Trigonal B7PAs2Sb4 from first principles

This crystal was modelled from Ga7PAs2Sb4 (R3m; itself made from GaSb by substitution) by replacing Ga by B.

How was it computed?
We optimised the atoms and lattice with plane-wave r2SCAN in VASP, keeping the symmetry. We then ran evGW@r2SCAN (VASP) on the result.

Computing times, on virtual CPUs of a shared Intel Xeon server
Method | k-points | One run
r2SCAN (VASP) | 7×7×7 | 3.9 min on 2 CPUs
MS1 (VASP) | 7×7×7 | 6.5 min on 1 CPU
HSE06 (VASP) | 4×4×4 | 7.2 min on 16 CPUs
evGW@r2SCAN (VASP) | 3×3×3 | 35 min on 16 CPUs
One run is the wall time to compute the 14-atom cell from scratch, at fixed geometry with those k-points, plus any analysis of its bands, orbitals and charges, which differs between methods.

The evGW@r2SCAN k-mesh misses a band edge, which was reached by a step of 0.18 eV along the r2SCAN bands. evGW@r2SCAN tends to overestimate gaps. Spin-orbit coupling is left out of the properties listed below, though the crystal holds Sb. The formation energy's elemental references include orthorhombic P.

What does the calculation predict?
Property | r2SCAN | evGW@r2SCAN
Band gap (eV) | 0.63 | 1.16
Formation energy (eV/atom) | 0.188 | n/a
Volume per atom (Å³) | 15.96 | n/a
Harmonic-mean electron mass (m_e) | 0.326 | n/a

In r2SCAN the gap is indirect; the valence edge is mainly B p and Sb p. G0W0@r2SCAN in the program VASP has no result, as it failed a test of convergence.

What is known of its stability?
At 0 K, the machine-learned potential PET-OMAD-S finds no imaginary vibration in a supercell of 56 atoms. In r2SCAN it is unstable against its elements.

Where are the atoms?
data_B7PAs2Sb4
_symmetry_space_group_name_H-M 'R3m'
_symmetry_Int_Tables_number 160
_cell_length_a 3.56
_cell_length_b 3.56
_cell_length_c 61.057
_cell_angle_alpha 90
_cell_angle_beta 90
_cell_angle_gamma 120
loop_
_atom_site_label
_atom_site_fract_x
_atom_site_fract_y
_atom_site_fract_z
P1 0 0 0.1096
B1 0 0 0.9986
B2 0 0 0.7155
B3 0 0 0.433
B4 0 0 0.1413
B5 0 0 0.8589
B6 0 0 0.5703
B7 0 0 0.2816
As1 0 0 0.5364
As2 0 0 0.2479
Sb1 0 0 0.6785
Sb2 0 0 0.3954
Sb3 0 0 0.8215
Sb4 0 0 0.9616